Relaxed structures: LuAg2

In LuAg2, every Ag atom was replaced by Pd, Au or Pb. Each began in the structure of LuAg2, and the atoms and the lattice relaxed within its symmetry.

LuAg2 (I4/mmm), relaxed in PBE (VASP):
{"group": "I4/mmm", "cell": {"a": 3.676, "c": 9.193}, "sites": [["Ag", "4e", 0, 0, 0.3311], ["Lu", "2a", 0, 0, 0]]}

LuAu2 (I4/mmm), relaxed in PBE (VASP):
{"group": "I4/mmm", "cell": {"a": 3.689, "c": 8.969}, "sites": [["Au", "4e", 0, 0, 0.3355], ["Lu", "2a", 0, 0, 0]]}

LuPb2 (I4/mmm), relaxed in PBE (VASP):
{"group": "I4/mmm", "cell": {"a": 3.91, "c": 11.325}, "sites": [["Lu", "2a", 0, 0, 0], ["Pb", "4e", 0, 0, 0.3385]]}

LuPd2 (I4/mmm), held on the lattice of LuAg2, relaxed in PBE (VASP):
{"group": "I4/mmm", "cell": {"a": 3.676, "c": 9.193}, "sites": [["Lu", "2a", 0, 0, 0], ["Pd", "4e", 0, 0, 0.3368]]}
